Monoclinic Ga6PN3Sb2 from first principles

This crystal was derived from Ga3As2Sb (Cm; itself made from GaAs by substitution) by replacing As by P, then replacing 75% of the P by N in an ordered pattern.

How was it computed?
The DFT code relaxed the cell in r2SCAN, with the DFT code's soft PAW datasets, plane waves to 500 eV, Gaussian smearing of 0.1 eV. A copy was also relaxed with the hybrid HSE06 and the machine-learned potential SevenNet-0.

Computing times, on virtual CPUs of a shared AMD EPYC server
Method | k-points | One run
r2SCAN | 7×4×7 | 2.6 min on 1 CPU
r2SCAN+SOC | 7×4×7 | 3.6 min on 2 CPUs
HISS+SOC | 4×2×4 | 4.7 min on 6 CPUs
HSE06 | 7×4×7 | 88 s on 8 CPUs
SevenNet-0 | n/a | under 1 s on 1 CPU
One run is the wall time to compute the 12-atom cell from scratch, at fixed geometry with those k-points, plus any analysis of its bands, orbitals and charges, which differs between methods.

An atom moved by 1.0 Å as the cell relaxed, so its bonds may not be those that it was built with. The cell's proportions changed by 25% as it relaxed. A machine-learned potential finds that this structure, once disturbed, distorts and gains at least 8 meV per atom. The formation energy's elemental references include orthorhombic P. HSE06 tends to make a metal's bands too wide and its moments too large, so a GGA is often nearer to measurement. The density of states is a broadened average over interpolated bands, and can be 20% or more from the value at the Fermi level itself.

Where are the atoms?
Monoclinic, Cm (No. 8), with a = 16.694 Å, b = 3.405 Å, c = 8.045 Å, β = 96.2°
Ga 2a (0.9904, 0, 0.903), 2a (0.3581, 0, 0.657), 2a (0.6342, 0, 0.820), 2a (0.7136, 0, 0.415), 2a (0.9993, 0, 0.507), 2a (0.2979, 0, 0.230)
P 2a (0.5921, 0, 0.535)
N 2a (0.9216, 0, 0.678), 2a (0.2737, 0, 0.470), 2a (0.5419, 0, 0.929)
Sb 2a (0.2554, 0, 0.904), 2a (0.9220, 0, 0.201)

What is known of its stability?
At 0 K, SevenNet-0 finds no imaginary vibration in a supercell of 24 atoms.

What does the calculation predict?
Method | Formation energy (eV/atom) | Volume per atom (Å³) | Bulk modulus (GPa) | Density of states within 0.4 eV of E_F (states/eV per atom)
r2SCAN | −0.057 | 18.94 | n/a | 0.20
HSE06 | −0.001 | 19.02 | n/a | 0.18
SevenNet-0 | −0.026 | 20.42 | 40 | n/a

It has no band gap in r2SCAN. It has none in HSE06 either.